Relaxed structures: MnB

Biaxial strain was applied to MnB in the (001) plane. Positive strain is tensile. The atoms and the rest of the lattice relaxed, so that the only stress is the imposed one.

MnB (Pnma), +1.5% biaxial strain in the (001) plane, spin-polarized, relaxed in PBEsol (VASP):
{"group": "Pnma", "cell": {"a": 5.441, "b": 3.007, "c": 4.035}, "sites": [["B", "4c", 0.0337, 0.25, 0.3827], ["Mn", "4c", 0.1771, 0.25, 0.877]]}

MnB (Pnma), +3% biaxial strain in the (001) plane, spin-polarized, relaxed in PBEsol (VASP):
{"group": "Pnma", "cell": {"a": 5.522, "b": 3.052, "c": 4.003}, "sites": [["B", "4c", 0.0331, 0.25, 0.3823], ["Mn", "4c", 0.1783, 0.25, 0.8774]]}

MnB (Pnma), +4.5% biaxial strain in the (001) plane, spin-polarized, relaxed in PBEsol (VASP):
{"group": "Pnma", "cell": {"a": 5.602, "b": 3.096, "c": 3.972}, "sites": [["B", "4c", 0.0324, 0.25, 0.3821], ["Mn", "4c", 0.1797, 0.25, 0.8778]]}

MnB (Pnma), +4.5% biaxial strain in the (001) plane, other dimensions held, spin-polarized, relaxed in PBEsol (VASP):
{"group": "Pnma", "cell": {"a": 5.602, "b": 3.096, "c": 4.07}, "sites": [["B", "4c", 0.0325, 0.25, 0.3837], ["Mn", "4c", 0.1778, 0.25, 0.8769]]}
